Crystal record: Cu6AlGe (P-6m2)

Cu6AlGe was derived from Cu6SnGe (P-6m2) by replacing Sn by Al.

How was it computed?
Structure relaxed by r2SCAN in a DFT program. Relaxed separately: the hybrid HSE06 and PBEsol.

Computing times, on virtual CPUs of a shared AMD EPYC server
Method | k-points | One run
r2SCAN | 8×8×9 | 70 s on 1 CPU
PBEsol | 8×8×9 | 43 s on 1 CPU
r2SCAN+SOC | 8×8×9 | 2.8 min on 1 CPU
HSE06 | 7×7×7 | 98 s on 6 CPUs
One run is the wall time to compute the 8-atom cell from scratch, at fixed geometry with those k-points, plus any analysis of its bands, orbitals and charges, which differs between methods.

The resistivity is only the part that phonons cause in a perfect, ordered crystal, by the Boltzmann equation with harmonic phonons and no thermal expansion. In tests, half of 74 compounds measured 1.1 to 2 times r2SCAN's value, or 1.2 to 2.1 times PBEsol's, in part from their defects. A quarter measured more, carbides often several times as much, and a few about a third less than was computed. The mean over directions is the inverse of the mean conductivity, and is near a polycrystal's value. HSE06 tends to make a metal's bands too wide and its moments too large, so a GGA is often nearer to measurement.

Where are the atoms?
The crystal is hexagonal (P-6m2). Its primitive cell in fractional coordinates:
a, b, c = 5.202, 5.202, 4.174 Å; α, β, γ = 90°, 90°, 120°
Cu 0.5023 0.4977 0
Cu 0.9953 0.4977 0
Cu 0.5023 0.0047 0
Cu 0.8327 0.1673 0.5
Cu 0.3346 0.1673 0.5
Cu 0.8327 0.6654 0.5
Ge 0.3333 0.6667 0.5
Al 0 0 0

What does the calculation predict?
Property | r2SCAN | HSE06 | PBEsol
Formation energy (eV/atom) | −0.073 | −0.102 | −0.102
Volume per atom (Å³) | 12.23 | 12.62 | 12.11
Resistivity from phonons at 300 K (mean over directions), in μΩ cm | 6.47 | n/a | 6.33
Bulk modulus (GPa) | n/a | n/a | 150

It has no band gap in r2SCAN. It has none in HSE06 either.

What is known of its stability?
At 0 K, r2SCAN finds no imaginary vibration in a supercell of 96 atoms.